Relaxed structures: InSb

In InSb, a fraction x of the Sb atoms was replaced by P. Every composition used one cell of 8 atoms with 4 of these sites, and the atoms and the lattice relaxed.

In4Sb3P (P-43m), relaxed in PBE (VASP):
{"group": "P-43m", "cell": {"a": 6.466}, "sites": [["In", "4e", 0.2631, 0.2631, 0.2631], ["P", "1b", 0.5, 0.5, 0.5], ["Sb", "3d", 0, 0, 0.5]]}

In2SbP (P-4m2), relaxed in PBE (VASP):
{"group": "P-4m2", "cell": {"a": 4.444, "c": 6.326}, "sites": [["In", "2g", 0, 0.5, 0.2751], ["P", "1c", 0.5, 0.5, 0.5], ["Sb", "1a", 0, 0, 0]]}

In4SbP3 (P-43m), relaxed in PBE (VASP):
{"group": "P-43m", "cell": {"a": 6.131}, "sites": [["In", "4e", 0.262, 0.262, 0.738], ["P", "3c", 0, 0.5, 0.5], ["Sb", "1a", 0, 0, 0]]}

InP (F-43m), relaxed in PBE (VASP):
{"group": "F-43m", "cell": {"a": 5.959}, "sites": [["In", "4a", 0, 0, 0], ["P", "4c", 0.25, 0.25, 0.25]]}
